Relaxed structures: CoVO4

Films of CoVO4 with (100) faces were cut to different thicknesses. Each has the bulk's composition, and bare surfaces. Indices refer to the conventional cell of the ordered crystal (C2/m). The in-plane lattice was held at the bulk's, and all atoms relaxed.

CoVO4 (C2/m), relaxed in HSE06:
{"group": "C2/m", "cell": {"a": 11.555, "b": 3.655, "c": 6.274, "beta": 107.85}, "sites": [["Co", "4i", 0.2074, 0, 0.3228], ["O", "4i", 0.0487, 0, 0.3414], ["O", "4i", 0.1332, 0.5, 0.6885], ["O", "4i", 0.1474, 0, 0.0077], ["O", "4i", 0.2401, 0.5, 0.3611], ["V", "4i", 0.1028, 0, 0.7377]]}

CoVO4 (C2/m), relaxed in r2SCAN+rVV10:
{"group": "C2/m", "cell": {"a": 11.581, "b": 3.65, "c": 6.236, "beta": 107.9}, "sites": [["Co", "4i", 0.2062, 0, 0.3206], ["O", "4i", 0.0518, 0, 0.3472], ["O", "4i", 0.1328, 0.5, 0.6876], ["O", "4i", 0.1469, 0, 0.011], ["O", "4i", 0.2396, 0.5, 0.3599], ["V", "4i", 0.1018, 0, 0.7349]]}

The (100) surface of CoVO4 (C2/m), 5.5 Å film, relaxed in HSE06:
12
Lattice="6.2724 0 0 0 3.6539 0 0 0 17.3641" pbc="T T F"
O 0.505 0 6.662
O 3.237 0 6.658
V 1.842 0 7.559
Co 4.732 0 7.885
O 1.869 1.827 8.228
O 4.713 1.827 8.216
O 3.364 0 9.148
O 6.209 0 9.136
Co 3.345 1.827 9.479
V 6.236 1.827 9.805
O 1.3 1.827 10.702
O 4.84 1.827 10.706

The (100) surface of CoVO4 (C2/m), 5.5 Å film, relaxed in PBEsol:
12
Lattice="6.2274 0 0 0 3.6428 0 0 0 17.3641" pbc="T T F"
O 0.324 0 6.729
O 3.188 0 6.669
V 1.758 0 7.577
Co 4.721 0 7.853
O 1.793 1.821 8.226
O 4.739 1.821 8.25
O 3.281 0 9.115
O 6.227 0 9.138
Co 3.299 1.821 9.511
V 0.034 1.821 9.787
O 1.469 1.821 10.635
O 4.831 1.821 10.695

The (100) surface of CoVO4 (C2/m), 5.5 Å film, relaxed in r2SCAN:
12
Lattice="6.2607 0 0 0 3.6577 0 0 0 17.3641" pbc="T T F"
O 0.387 0 6.702
O 3.209 0 6.654
V 1.794 0 7.564
Co 4.742 0 7.865
O 1.827 1.829 8.22
O 4.74 1.829 8.233
O 3.323 0 9.131
O 6.235 0 9.144
Co 3.32 1.829 9.499
V 0.008 1.829 9.8
O 1.415 1.829 10.662
O 4.854 1.829 10.71

The (100) surface of CoVO4 (C2/m), 5.5 Å film, relaxed in r2SCAN+rVV10:
12
Lattice="6.2366 0 0 0 3.6515 0 0 0 17.3641" pbc="T T F"
O 0.356 0 6.718
O 3.191 0 6.655
V 1.78 0 7.568
Co 4.735 0 7.864
O 1.811 1.826 8.217
O 4.73 1.826 8.237
O 3.301 0 9.127
O 6.221 0 9.148
Co 3.297 1.826 9.5
V 0.015 1.826 9.796
O 1.439 1.826 10.646
O 4.841 1.826 10.71

The (100) surface of CoVO4 (C2/m), 11.0 Å film, relaxed in HSE06:
24
Lattice="6.2724 0 0 0 3.6539 0 0 0 22.8882" pbc="T T F"
O 2.254 0 5.551
V 1.95 0 7.071
O 0.273 0 7.265
O 2.425 1.827 7.448
Co 5.043 0 8.266
O 4.886 1.827 8.576
O 3.228 0 8.78
Co 3.082 1.827 9.153
O 1.321 1.827 9.819
O 5.644 0 9.972
V 6.06 1.827 10.308
O 3.776 1.827 10.919
O 6.107 1.827 11.97
V 3.823 1.827 12.58
O 4.239 0 12.916
O 2.289 1.827 13.07
Co 0.529 1.827 13.735
O 0.382 0 14.109
O 4.997 1.827 14.312
Co 4.84 0 14.623
O 1.186 1.827 15.44
O 3.338 0 15.623
V 1.661 0 15.817
O 1.357 0 17.337

The (100) surface of CoVO4 (C2/m), 11.0 Å film, relaxed in PBEsol:
24
Lattice="6.2274 0 0 0 3.6428 0 0 0 22.8882" pbc="T T F"
O 2.261 0 5.512
V 1.933 0 7.048
O 0.215 0 7.166
O 2.375 1.821 7.443
Co 5.043 0 8.238
O 4.842 1.821 8.57
O 3.217 0 8.744
Co 3.037 1.821 9.172
O 1.335 1.821 9.814
O 5.582 0 9.98
V 5.991 1.821 10.324
O 3.768 1.821 10.864
O 6.044 1.821 12.024
V 3.821 1.821 12.565
O 4.23 0 12.908
O 2.25 1.821 13.074
Co 0.548 1.821 13.716
O 0.368 0 14.145
O 4.97 1.821 14.318
Co 4.769 0 14.651
O 1.209 1.821 15.445
O 3.37 0 15.722
V 1.651 0 15.84
O 1.324 0 17.377

The (100) surface of CoVO4 (C2/m), 11.0 Å film, relaxed in r2SCAN:
24
Lattice="6.2607 0 0 0 3.6577 0 0 0 22.8882" pbc="T T F"
O 2.272 0 5.521
V 1.945 0 7.053
O 0.238 0 7.202
O 2.404 1.829 7.439
Co 5.048 0 8.244
O 4.873 1.829 8.562
O 3.22 0 8.763
Co 3.063 1.829 9.162
O 1.336 1.829 9.816
O 5.62 0 9.973
V 6.035 1.829 10.315
O 3.785 1.829 10.884
O 6.08 1.829 12.004
V 3.83 1.829 12.573
O 4.244 0 12.915
O 2.268 1.829 13.072
Co 0.541 1.829 13.726
O 0.384 0 14.126
O 4.992 1.829 14.326
Co 4.816 0 14.644
O 1.2 1.829 15.449
O 3.365 0 15.686
V 1.659 0 15.835
O 1.332 0 17.367

The (100) surface of CoVO4 (C2/m), 11.0 Å film, relaxed in r2SCAN+rVV10:
24
Lattice="6.2366 0 0 0 3.6515 0 0 0 22.8882" pbc="T T F"
O 2.282 0 5.532
V 1.94 0 7.061
O 0.233 0 7.198
O 2.393 1.826 7.447
Co 5.028 0 8.245
O 4.856 1.826 8.563
O 3.203 0 8.771
Co 3.05 1.826 9.168
O 1.331 1.826 9.822
O 5.593 0 9.977
V 6.004 1.826 10.318
O 3.777 1.826 10.88
O 6.05 1.826 12.008
V 3.823 1.826 12.57
O 4.234 0 12.911
O 2.259 1.826 13.067
Co 0.54 1.826 13.72
O 0.387 0 14.117
O 4.971 1.826 14.325
Co 4.799 0 14.643
O 1.197 1.826 15.441
O 3.357 0 15.69
V 1.65 0 15.827
O 1.308 0 17.357

The (100) surface of CoVO4 (C2/m), 16.6 Å film, relaxed in HSE06:
36
Lattice="6.2724 0 0 0 3.6539 0 0 0 28.4123" pbc="T T F"
O 2.265 0 5.562
V 1.962 0 7.081
O 0.284 0 7.277
O 2.437 1.827 7.459
Co 5.056 0 8.278
O 4.899 1.827 8.589
O 3.241 0 8.791
Co 3.094 1.827 9.165
O 1.33 1.827 9.829
O 5.658 0 9.984
V 6.07 1.827 10.322
O 3.794 1.827 10.926
O 6.124 1.827 11.987
V 3.83 1.827 12.588
O 4.25 0 12.924
O 2.292 1.827 13.075
Co 0.532 1.827 13.737
O 0.407 0 14.095
O 5.009 1.827 14.317
Co 4.884 0 14.675
O 3.124 0 15.337
O 1.166 1.827 15.489
V 1.586 0 15.824
O 5.564 0 16.425
O 1.622 0 17.487
V 5.618 0 18.09
O 6.03 1.827 18.428
O 4.086 0 18.583
Co 2.322 0 19.248
O 2.175 1.827 19.621
O 0.517 0 19.823
Co 0.36 1.827 20.134
O 2.979 0 20.954
O 5.132 1.827 21.136
V 3.454 1.827 21.331
O 3.151 1.827 22.85

The (100) surface of CoVO4 (C2/m), 16.6 Å film, relaxed in PBEsol:
36
Lattice="6.2274 0 0 0 3.6428 0 0 0 28.4123" pbc="T T F"
O 2.257 0 5.513
V 1.928 0 7.049
O 0.208 0 7.164
O 2.369 1.821 7.444
Co 5.037 0 8.236
O 4.836 1.821 8.571
O 3.211 0 8.745
Co 3.03 1.821 9.174
O 1.33 1.821 9.814
O 5.582 0 9.977
V 5.986 1.821 10.323
O 3.771 1.821 10.866
O 6.041 1.821 12.026
V 3.809 1.821 12.566
O 4.213 0 12.925
O 2.239 1.821 13.061
Co 0.54 1.821 13.708
O 0.401 0 14.102
O 4.976 1.821 14.31
Co 4.837 0 14.705
O 3.139 0 15.351
O 1.164 1.821 15.487
V 1.568 0 15.846
O 5.563 0 16.387
O 1.606 0 17.547
V 5.619 0 18.089
O 6.023 1.821 18.436
O 4.047 0 18.598
Co 2.347 0 19.238
O 2.166 1.821 19.667
O 0.541 0 19.841
Co 0.34 1.821 20.176
O 3.008 0 20.968
O 5.169 1.821 21.248
V 3.449 1.821 21.363
O 3.12 1.821 22.9

The (100) surface of CoVO4 (C2/m), 16.6 Å film, relaxed in r2SCAN:
36
Lattice="6.2607 0 0 0 3.6577 0 0 0 28.4123" pbc="T T F"
O 2.275 0 5.521
V 1.947 0 7.053
O 0.241 0 7.202
O 2.406 1.829 7.44
Co 5.051 0 8.245
O 4.876 1.829 8.564
O 3.222 0 8.764
Co 3.065 1.829 9.163
O 1.338 1.829 9.816
O 5.628 0 9.973
V 6.037 1.829 10.318
O 3.795 1.829 10.883
O 6.088 1.829 12.009
V 3.826 1.829 12.573
O 4.239 0 12.919
O 2.263 1.829 13.065
Co 0.537 1.829 13.721
O 0.408 0 14.094
O 4.998 1.829 14.319
Co 4.869 0 14.691
O 3.143 0 15.348
O 1.166 1.829 15.494
V 1.58 0 15.839
O 5.579 0 16.403
O 1.611 0 17.529
V 5.629 0 18.095
O 6.039 1.829 18.44
O 4.068 0 18.596
Co 2.34 0 19.249
O 2.183 1.829 19.649
O 0.53 0 19.848
Co 0.355 1.829 20.167
O 3 0 20.972
O 5.165 1.829 21.21
V 3.458 1.829 21.359
O 3.131 1.829 22.891

The (100) surface of CoVO4 (C2/m), 16.6 Å film, relaxed in r2SCAN+rVV10:
36
Lattice="6.2366 0 0 0 3.6515 0 0 0 28.4123" pbc="T T F"
O 2.289 0 5.537
V 1.948 0 7.067
O 0.24 0 7.205
O 2.4 1.826 7.453
Co 5.035 0 8.253
O 4.864 1.826 8.572
O 3.21 0 8.778
Co 3.056 1.826 9.175
O 1.336 1.826 9.827
O 5.604 0 9.984
V 6.011 1.826 10.327
O 3.787 1.826 10.885
O 6.061 1.826 12.019
V 3.817 1.826 12.575
O 4.227 0 12.916
O 2.254 1.826 13.068
Co 0.536 1.826 13.723
O 0.41 0 14.091
O 4.975 1.826 14.322
Co 4.849 0 14.69
O 3.131 0 15.345
O 1.158 1.826 15.496
V 1.568 0 15.837
O 5.561 0 16.393
O 1.598 0 17.527
V 5.611 0 18.086
O 6.018 1.826 18.429
O 4.049 0 18.586
Co 2.329 0 19.238
O 2.175 1.826 19.635
O 0.521 0 19.841
Co 0.35 1.826 20.159
O 2.985 0 20.959
O 5.145 1.826 21.208
V 3.437 1.826 21.346
O 3.096 1.826 22.875
